Crystal record: Pd6CuAu2Zn3 (Cmmm)

This crystal was derived from Pd2AuZn (P4/mmm) by replacing 33.3% of the Au by Cu in an ordered pattern.

How was it computed?
We optimised the atoms and lattice with plane-wave PBEsol, keeping the symmetry. For comparison we relaxed it with the hybrid HSE06 and the hybrid HSE12+SOC.

Computing times, on virtual CPUs of a shared AMD EPYC server
Method | k-points | One run
PBEsol | 7×7×4 | 48 s on 1 CPU
r2SCAN | 7×7×4 | 51 s on 1 CPU
HSE06 | 7×7×4 | 46 s on 8 CPUs
HSE12+SOC | 7×7×4 | 4.4 min on 16 CPUs
One run is the wall time to compute the 12-atom cell from scratch, at fixed geometry with those k-points, plus any analysis of its bands, orbitals and charges, which differs between methods.

HSE06 tends to make a metal's bands too wide and its moments too large, so a GGA is often nearer to measurement. HSE12+SOC tends to make a metal's bands too wide and its moments too large, so a GGA is often nearer to measurement. HSE12 is a refit of the screened hybrid HSE06, with more exact exchange. The density of states is a broadened average over interpolated bands, and can be 20% or more from the value at the Fermi level itself.

Where are the atoms?
data_Pd6CuAu2Zn3
_symmetry_space_group_name_H-M 'Cmmm'
_symmetry_Int_Tables_number 65
_cell_length_a 4.081
_cell_length_b 12.279
_cell_length_c 6.85
_cell_angle_alpha 90
_cell_angle_beta 90
_cell_angle_gamma 90
loop_
_atom_site_label
_atom_site_fract_x
_atom_site_fract_y
_atom_site_fract_z
Zn1 0 0.5 0.5
Zn2 0 0.1672 0.5
Pd1 0 0 0.2686
Pd2 0 0.3353 0.2701
Cu1 0 0.5 0
Au1 0 0.1638 0

What does the calculation predict?
Property | PBEsol | HSE06 | HSE12+SOC
Formation energy (eV/atom) | −0.365 | −0.498 | n/a
Volume per atom (Å³) | 14.30 | 14.82 | 14.76
Bulk modulus (GPa) | 177 | n/a | n/a
Density of states within 0.4 eV of E_F (states/eV per atom) | 0.31 | 0.19 | 0.18
Shear modulus (GPa) | 51 | n/a | n/a
Debye temperature from elasticity (K) | 278 | n/a | n/a

It has no band gap in PBEsol. It has none in HSE06 or HSE12+SOC either.

What is known of its stability?
At 0 K, PBEsol finds no imaginary vibration at the zone centre. Its PBEsol energy of mixing from Pd2AuZn and Pd2CuZn in the P4/mmm structure is +13 meV/atom.